Relaxed structures: LuAl3

In LuAl3, one Al atom in 18 was replaced by Zn, Cd or Pb. All runs used one cell of 24 atoms, in which the atoms and the lattice relaxed.

Zn substituting for Al in LuAl3 (P63/mmc), 1 in 18, relaxed in r2SCAN (VASP):
24
Lattice="3.0471 -5.241 -4.5851 -6.095 0 -4.5856 3.0471 5.241 -4.5851" pbc="T T T"
Al -0.005 -1.594 -10.311
Al -1.373 0.794 -10.333
Al 1.354 0.791 -10.332
Zn -3.048 -3.654 -8.024
Lu 0.01 -3.509 -8.012
Al -1.372 -0.792 -8.027
Al 1.37 -0.793 -8.025
Al 4.714 -0.792 -8.022
Al -0.005 1.588 -8.031
Lu -3.048 1.739 -8.024
Lu 3.037 1.732 -8.037
Al -1.668 4.449 -8.027
Al 1.693 -4.45 -5.716
Lu -3.044 -1.736 -5.738
Lu 3.043 -1.736 -5.725
Al 0 -1.581 -5.732
Al -4.722 0.794 -5.715
Al -1.372 0.796 -5.73
Al 1.371 0.796 -5.733
Lu 0 3.509 -5.732
Al 3.052 3.647 -5.738
Al -1.37 -0.793 -3.438
Al 1.371 -0.792 -3.437
Al 0.004 1.588 -3.432

Zn substituting for Al in LuAl3 (P63/mmc), 1 in 18, relaxed in PBEsol (VASP):
24
Lattice="3.0114 -5.1815 -4.6238 -6.024 0 -4.6245 3.0114 5.1815 -4.6238" pbc="T T T"
Al -0.005 -1.609 -10.396
Al -1.387 0.799 -10.421
Al 1.365 0.797 -10.42
Zn -3.012 -3.578 -8.092
Lu 0.008 -3.466 -8.078
Al -1.388 -0.801 -8.094
Al 1.384 -0.801 -8.093
Al 4.63 -0.796 -8.089
Al -0.006 1.602 -8.098
Lu -3.012 1.725 -8.092
Lu 3.002 1.715 -8.106
Al -1.62 4.386 -8.095
Al 1.646 -4.385 -5.764
Lu -3.01 -1.721 -5.787
Lu 3.009 -1.721 -5.773
Al 0 -1.595 -5.78
Al -4.638 0.799 -5.764
Al -1.387 0.803 -5.779
Al 1.387 0.803 -5.782
Lu 0 3.468 -5.78
Al 3.016 3.572 -5.788
Al -1.385 -0.801 -3.468
Al 1.387 -0.801 -3.466
Al 0.005 1.602 -3.462

Cd substituting for Al in LuAl3 (P63/mmc), 1 in 18, relaxed in r2SCAN (VASP):
24
Lattice="3.0682 -5.2444 -4.6183 -6.1395 0 -4.6203 3.0682 5.2444 -4.6183" pbc="T T T"
Al -0.017 -1.594 -10.389
Al -1.401 0.79 -10.376
Al 1.368 0.786 -10.376
Cd -3.071 -3.522 -8.084
Lu 0.05 -3.531 -8.081
Al -1.405 -0.812 -8.082
Al 1.342 -0.801 -8.097
Al 4.742 -0.804 -8.097
Al -0.021 1.577 -8.076
Lu -3.071 1.744 -8.084
Lu 3.015 1.714 -8.085
Al -1.677 4.44 -8.069
Lu 3.062 -1.703 -5.853
Al 1.697 -4.458 -5.789
Al -0.001 -1.602 -5.774
Al -4.741 0.79 -5.792
Al -1.371 0.784 -5.774
Al 1.368 0.784 -5.773
Lu -0.001 3.507 -5.774
Al 3.083 3.65 -5.777
Lu -3.064 -1.703 -5.694
Al -1.345 -0.801 -3.45
Al 1.403 -0.812 -3.465
Al 0.019 1.577 -3.471

Cd substituting for Al in LuAl3 (P63/mmc), 1 in 18, relaxed in PBEsol (VASP):
24
Lattice="3.0335 -5.1828 -4.656 -6.0699 0 -4.6578 3.0335 5.1828 -4.656" pbc="T T T"
Al -0.013 -1.607 -10.473
Al -1.411 0.799 -10.463
Al 1.387 0.796 -10.466
Lu 0.052 -3.486 -8.151
Al 1.362 -0.807 -8.162
Al 4.657 -0.81 -8.162
Cd -3.036 -3.478 -8.15
Al -1.412 -0.815 -8.148
Al -0.02 1.595 -8.143
Lu -3.036 1.729 -8.15
Lu 2.979 1.697 -8.146
Al -1.625 4.372 -8.135
Lu 3.028 -1.687 -5.891
Al 1.644 -4.387 -5.832
Lu -3.03 -1.687 -5.751
Al -0.001 -1.619 -5.821
Al -4.662 0.799 -5.837
Al -1.385 0.793 -5.824
Al 1.382 0.793 -5.818
Lu -0.001 3.463 -5.821
Al 3.044 3.576 -5.825
Al -1.364 -0.807 -3.479
Al 1.41 -0.815 -3.493
Al 0.018 1.595 -3.498

Pb substituting for Al in LuAl3 (P63/mmc), 1 in 18, relaxed in r2SCAN (VASP):
24
Lattice="3.0987 -5.3043 -4.6 -6.1997 0 -4.6014 3.0987 5.3043 -4.6" pbc="T T T"
Al -0.013 -1.603 -10.344
Al -1.407 0.768 -10.28
Al 1.403 0.755 -10.276
Pb -3.101 -3.601 -8.051
Lu 0.029 -3.564 -8.056
Al 4.792 -0.86 -8.062
Lu -3.101 1.739 -8.051
Al -1.351 -0.761 -8.029
Al 1.37 -0.797 -8.044
Al -0.003 1.608 -8.046
Lu 3.068 1.741 -8.045
Al -1.695 4.444 -8.039
Al 1.694 -4.55 -5.826
Lu 3.09 -1.699 -5.802
Al -0.001 -1.606 -5.751
Al -4.795 0.768 -5.823
Al 1.369 0.807 -5.76
Lu -0.001 3.553 -5.751
Al 3.11 3.701 -5.757
Lu -3.092 -1.699 -5.7
Al -1.37 0.807 -5.741
Al -1.372 -0.797 -3.458
Al 1.349 -0.761 -3.472
Al 0.001 1.608 -3.456

Pb substituting for Al in LuAl3 (P63/mmc), 1 in 18, relaxed in PBEsol (VASP):
24
Lattice="3.054 -5.2524 -4.6426 -6.1109 0 -4.6445 3.054 5.2524 -4.6426" pbc="T T T"
Al -0.01 -1.612 -10.446
Al -1.423 0.782 -10.376
Al 1.427 0.772 -10.372
Pb -3.057 -3.564 -8.126
Lu 0.025 -3.514 -8.14
Al 4.68 -0.871 -8.137
Al -1.366 -0.767 -8.107
Al 1.386 -0.803 -8.121
Al -0.002 1.619 -8.119
Lu -3.057 1.735 -8.126
Lu 3.027 1.738 -8.111
Al -1.628 4.382 -8.113
Al 1.624 -4.48 -5.879
Lu 3.044 -1.701 -5.851
Al -4.69 0.782 -5.877
Lu -3.047 -1.701 -5.757
Al -0.001 -1.625 -5.804
Al -1.388 0.817 -5.797
Al 1.385 0.817 -5.811
Lu -0.001 3.505 -5.804
Al 3.062 3.641 -5.805
Al -1.389 -0.803 -3.488
Al 1.363 -0.767 -3.501
Al -0.001 1.619 -3.489
